Relaxed structures: TaTi2Se6

Sheets with different numbers of (001) layers were taken from layered TaTi2Se6, stacked as in the bulk. Indices refer to the conventional cell of the ordered crystal (C2/m). On the hexagonal axes of the simpler crystal in which Ta and Ti aren't told apart, (001) is of the type {0001}. Each sheet stands free in vacuum, and its atoms and in-plane lattice relaxed.

A sheet of TaTi2Se6 (C2/m), 1 layer, relaxed in r2SCAN+rVV10:
9
Lattice="9.3361 -0.0007 0 -0.6657 3.4631 0 0 0 16.224" pbc="T T F"
Se 7.986 1.535 6.535
Se 2.014 0.387 6.554
Se 4.677 2.695 6.569
Ta 0 0 8.112
Ti 5.968 1.147 8.124
Ti 2.702 2.315 8.1
Se 3.993 0.768 9.655
Se 0.685 1.927 9.689
Se 6.657 3.075 9.67

A sheet of TaTi2Se6 (C2/m), 1 layer, relaxed in rVV10:
9
Lattice="9.4329 0.0011 0 -0.672 3.4954 0 0 0 16.224" pbc="T T F"
Se 2.038 0.392 6.522
Se 8.063 1.55 6.502
Se 4.725 2.721 6.538
Ta 0 0 8.112
Ti 6.027 1.159 8.126
Ti 2.733 2.338 8.098
Se 4.036 0.776 9.686
Se 0.698 1.946 9.722
Se 6.723 3.105 9.702

A sheet of TaTi2Se6 (C2/m), 2 layers, relaxed in r2SCAN+rVV10:
18
Lattice="9.3365 -0.0007 0 -0.6657 3.4631 0 0 0 22.3974" pbc="T T F"
Se 7.985 1.535 6.533
Se 2.014 0.387 6.555
Se 4.674 2.694 6.57
Ta -0.001 0 8.114
Ti 5.968 1.147 8.125
Ti 2.7 2.315 8.107
Se 3.995 0.768 9.656
Se 0.683 1.927 9.691
Se 6.656 3.075 9.668
Se 2.004 0.385 12.73
Se 7.978 1.534 12.707
Se 4.665 2.692 12.742
Ti 5.961 1.146 14.291
Ti 2.693 2.313 14.273
Ta 8.661 3.461 14.284
Se 3.986 0.766 15.827
Se 6.647 3.073 15.843
Se 0.675 1.925 15.865

A sheet of TaTi2Se6 (C2/m), 2 layers, relaxed in rVV10:
18
Lattice="9.4368 0.0006 0 -0.6724 3.4978 0 0 0 22.3974" pbc="T T F"
Se 2.034 0.391 6.515
Se 8.061 1.55 6.49
Se 4.719 2.721 6.531
Ti 6.025 1.158 8.118
Ti 2.727 2.338 8.097
Ta 8.759 3.497 8.103
Se 4.035 0.776 9.677
Se 0.69 1.946 9.713
Se 6.721 3.106 9.687
Se 2.034 0.391 12.71
Se 8.064 1.55 12.685
Se 4.719 2.721 12.721
Ti 6.027 1.159 14.3
Ti 2.73 2.338 14.28
Ta 8.759 3.497 14.295
Se 4.036 0.776 15.867
Se 0.694 1.947 15.908
Se 6.72 3.105 15.883
